Relaxed structures: ZrReSn2S8

In ZrReSn2S8, every Zr atom was replaced by Ti or Hf. Each began in the structure of ZrReSn2S8, and the atoms and the lattice relaxed within its symmetry.

ZrReSn2S8 (C2/m), relaxed in GAM (VASP):
{"group": "C2/m", "cell": {"a": 12.671, "b": 7.595, "c": 7.108, "beta": 122.19}, "sites": [["Re", "2c", 0, 0, 0.5], ["S", "4i", 0.2202, 0, 0.7177], ["S", "4i", 0.2392, 0, 0.2303], ["S", "8j", 0.0061, 0.2273, 0.2747], ["Sn", "4f", 0.25, 0.25, 0.5], ["Zr", "2a", 0, 0, 0]]}

ZrReSn2S8 (C2/m), relaxed in r2SCAN+D3(BJ) (our DFT code):
{"group": "C2/m", "cell": {"a": 12.51, "b": 7.363, "c": 6.987, "beta": 122.87}, "sites": [["Re", "2c", 0, 0, 0.5], ["S", "4i", 0.2262, 0, 0.7295], ["S", "4i", 0.244, 0, 0.2297], ["S", "8j", 0.0034, 0.2385, 0.2702], ["Sn", "4f", 0.25, 0.25, 0.5], ["Zr", "2a", 0, 0, 0]]}

ZrReSn2S8 (C2/m), relaxed in HSEsol+SOC (our DFT code):
{"group": "C2/m", "cell": {"a": 12.466, "b": 7.323, "c": 6.96, "beta": 122.96}, "sites": [["Re", "2c", 0, 0, 0.5], ["S", "4i", 0.2273, 0, 0.7276], ["S", "4i", 0.2442, 0, 0.2334], ["S", "8j", 0.004, 0.2376, 0.2707], ["Sn", "4f", 0.25, 0.25, 0.5], ["Zr", "2a", 0, 0, 0]]}

ZrReSn2S8 (C2/m), relaxed in LDA (SIESTA):
{"group": "C2/m", "cell": {"a": 12.395, "b": 7.363, "c": 6.817, "beta": 122.96}, "sites": [["Re", "2c", 0, 0, 0.5], ["S", "4i", 0.226, 0, 0.7383], ["S", "4i", 0.2444, 0, 0.2195], ["S", "8j", 0.0002, 0.2401, 0.7345], ["Sn", "4f", 0.25, 0.25, 0.5], ["Zr", "2a", 0, 0, 0]]}

TiReSn2S8 (C2/m), relaxed in PBEsol (our DFT code):
{"group": "C2/m", "cell": {"a": 12.271, "b": 7.52, "c": 6.576, "beta": 121.54}, "sites": [["Re", "2c", 0, 0, 0.5], ["S", "4i", 0.2245, 0, 0.7064], ["S", "4i", 0.2309, 0, 0.2558], ["S", "8j", 0.0024, 0.2322, 0.7473], ["Sn", "4e", 0.25, 0.25, 0], ["Ti", "2a", 0, 0, 0]]}

TiReSn2S8 (C2/m), relaxed in r2SCAN+D3(BJ) (our DFT code):
{"group": "C2/m", "cell": {"a": 12.302, "b": 7.394, "c": 6.767, "beta": 122.84}, "sites": [["Re", "2c", 0, 0, 0.5], ["S", "4i", 0.2292, 0, 0.7187], ["S", "4i", 0.2351, 0, 0.2522], ["S", "8j", 0.0008, 0.2335, 0.7446], ["Sn", "4e", 0.25, 0.25, 0], ["Ti", "2a", 0, 0, 0]]}

TiReSn2S8 (C2/m), relaxed in HSE06 (our DFT code):
{"group": "C2/m", "cell": {"a": 12.381, "b": 7.492, "c": 6.795, "beta": 122.59}, "sites": [["Re", "2c", 0, 0, 0.5], ["S", "4i", 0.2263, 0, 0.7212], ["S", "4i", 0.2333, 0, 0.2458], ["S", "8j", 0.0028, 0.2279, 0.7465], ["Sn", "4e", 0.25, 0.25, 0], ["Ti", "2a", 0, 0, 0]]}

TiReSn2S8 (C2/m), relaxed in HSEsol+SOC (our DFT code):
{"group": "C2/m", "cell": {"a": 12.204, "b": 7.363, "c": 6.724, "beta": 122.57}, "sites": [["Re", "2c", 0, 0, 0.5], ["S", "4i", 0.2305, 0, 0.7228], ["S", "4i", 0.2348, 0, 0.2494], ["S", "8j", 0.0009, 0.2322, 0.7457], ["Sn", "4e", 0.25, 0.25, 0], ["Ti", "2a", 0, 0, 0]]}

TiReSn2S8 (C2/m), relaxed in LDA (SIESTA):
{"group": "C2/m", "cell": {"a": 12.091, "b": 7.484, "c": 6.518, "beta": 121.41}, "sites": [["Re", "2c", 0, 0, 0.5], ["S", "4i", 0.227, 0, 0.7048], ["S", "4i", 0.2333, 0, 0.2626], ["S", "8j", 0.0008, 0.234, 0.2551], ["Sn", "4e", 0.25, 0.25, 0], ["Ti", "2a", 0, 0, 0]]}

HfReSn2S8 (C2/m), relaxed in PBEsol (our DFT code):
{"group": "C2/m", "cell": {"a": 12.512, "b": 7.417, "c": 6.862, "beta": 122.66}, "sites": [["Hf", "2a", 0, 0, 0], ["Re", "2c", 0, 0, 0.5], ["S", "4i", 0.2237, 0, 0.7322], ["S", "4i", 0.2405, 0, 0.2206], ["S", "8j", 0.0029, 0.2367, 0.2676], ["Sn", "4f", 0.25, 0.25, 0.5]]}

HfReSn2S8 (C2/m), relaxed in GAM (VASP):
{"group": "C2/m", "cell": {"a": 12.664, "b": 7.599, "c": 7.065, "beta": 122.43}, "sites": [["Hf", "2a", 0, 0, 0], ["Re", "2c", 0, 0, 0.5], ["S", "4i", 0.2209, 0, 0.7195], ["S", "4i", 0.2376, 0, 0.2279], ["S", "8j", 0.0053, 0.2262, 0.2712], ["Sn", "4f", 0.25, 0.25, 0.5]]}

HfReSn2S8 (C2/m), relaxed in r2SCAN+D3(BJ) (our DFT code):
{"group": "C2/m", "cell": {"a": 12.503, "b": 7.367, "c": 6.952, "beta": 123.02}, "sites": [["Hf", "2a", 0, 0, 0], ["Re", "2c", 0, 0, 0.5], ["S", "4i", 0.2267, 0, 0.7308], ["S", "4i", 0.2424, 0, 0.2273], ["S", "8j", 0.0029, 0.2374, 0.2674], ["Sn", "4f", 0.25, 0.25, 0.5]]}

HfReSn2S8 (C2/m), relaxed in HSE06 (our DFT code):
{"group": "C2/m", "cell": {"a": 12.608, "b": 7.453, "c": 7.02, "beta": 122.89}, "sites": [["Hf", "2a", 0, 0, 0], ["Re", "2c", 0, 0, 0.5], ["S", "4i", 0.224, 0, 0.7218], ["S", "4i", 0.241, 0, 0.2315], ["S", "8j", 0.0054, 0.2319, 0.2714], ["Sn", "4f", 0.25, 0.25, 0.5]]}

HfReSn2S8 (C2/m), relaxed in HSEsol+SOC (our DFT code):
{"group": "C2/m", "cell": {"a": 12.457, "b": 7.325, "c": 6.932, "beta": 123.09}, "sites": [["Hf", "2a", 0, 0, 0], ["Re", "2c", 0, 0, 0.5], ["S", "4i", 0.2279, 0, 0.7289], ["S", "4i", 0.2431, 0, 0.2317], ["S", "8j", 0.0035, 0.237, 0.2684], ["Sn", "4f", 0.25, 0.25, 0.5]]}

HfReSn2S8 (C2/m), relaxed in LDA (SIESTA):
{"group": "C2/m", "cell": {"a": 12.393, "b": 7.369, "c": 6.781, "beta": 123.01}, "sites": [["Hf", "2a", 0, 0, 0], ["Re", "2c", 0, 0, 0.5], ["S", "4i", 0.2262, 0, 0.7395], ["S", "4i", 0.242, 0, 0.2164], ["S", "8j", 0.0004, 0.2389, 0.737], ["Sn", "4f", 0.25, 0.25, 0.5]]}

TiReSn2S8 (C2/m), held on the lattice of ZrReSn2S8, relaxed in r2SCAN (our DFT code):
{"group": "C2/m", "cell": {"a": 12.601, "b": 7.447, "c": 7.047, "beta": 122.67}, "sites": [["Re", "2c", 0, 0, 0.5], ["S", "4i", 0.224, 0, 0.7263], ["S", "4i", 0.2293, 0, 0.2172], ["S", "8j", 0.005, 0.2278, 0.2647], ["Sn", "4f", 0.25, 0.25, 0.5], ["Ti", "2a", 0, 0, 0]]}

TiReSn2S8 (C2/m), held on the lattice of ZrReSn2S8, relaxed in PBEsol (our DFT code):
{"group": "C2/m", "cell": {"a": 12.513, "b": 7.41, "c": 6.889, "beta": 122.54}, "sites": [["Re", "2c", 0, 0, 0.5], ["S", "4i", 0.2231, 0, 0.7329], ["S", "4i", 0.2284, 0, 0.2092], ["S", "8j", 0.0038, 0.23, 0.2622], ["Sn", "4f", 0.25, 0.25, 0.5], ["Ti", "2a", 0, 0, 0]]}

TiReSn2S8 (C2/m), held on the lattice of ZrReSn2S8, relaxed in r2SCAN+D3(BJ) (our DFT code):
{"group": "C2/m", "cell": {"a": 12.509, "b": 7.363, "c": 6.987, "beta": 122.87}, "sites": [["Re", "2c", 0, 0, 0.5], ["S", "4i", 0.2258, 0, 0.7308], ["S", "4i", 0.2311, 0, 0.2165], ["S", "8j", 0.0037, 0.2312, 0.2627], ["Sn", "4f", 0.25, 0.25, 0.5], ["Ti", "2a", 0, 0, 0]]}

TiReSn2S8 (C2/m), held on the lattice of ZrReSn2S8, relaxed in HSE06 (our DFT code):
{"group": "C2/m", "cell": {"a": 12.616, "b": 7.45, "c": 7.059, "beta": 122.85}, "sites": [["Re", "2c", 0, 0, 0.5], ["S", "4i", 0.2235, 0, 0.7215], ["S", "4i", 0.2284, 0, 0.2182], ["S", "8j", 0.0057, 0.2251, 0.2657], ["Sn", "4f", 0.25, 0.25, 0.5], ["Ti", "2a", 0, 0, 0]]}

TiReSn2S8 (C2/m), held on the lattice of ZrReSn2S8, relaxed in HSEsol+SOC (our DFT code):
{"group": "C2/m", "cell": {"a": 12.465, "b": 7.324, "c": 6.959, "beta": 122.95}, "sites": [["Re", "2c", 0, 0, 0.5], ["S", "4i", 0.2268, 0, 0.7278], ["S", "4i", 0.2308, 0, 0.2188], ["S", "8j", 0.0043, 0.2297, 0.2625], ["Sn", "4f", 0.25, 0.25, 0.5], ["Ti", "2a", 0, 0, 0]]}

TiReSn2S8 (C2/m), held on the lattice of ZrReSn2S8, relaxed in LDA (SIESTA):
{"group": "C2/m", "cell": {"a": 12.395, "b": 7.362, "c": 6.818, "beta": 122.96}, "sites": [["Re", "2c", 0, 0, 0.5], ["S", "4i", 0.2257, 0, 0.7403], ["S", "4i", 0.2307, 0, 0.2062], ["S", "8j", 0.0004, 0.2324, 0.258], ["Sn", "4f", 0.25, 0.25, 0.5], ["Ti", "2a", 0, 0, 0]]}
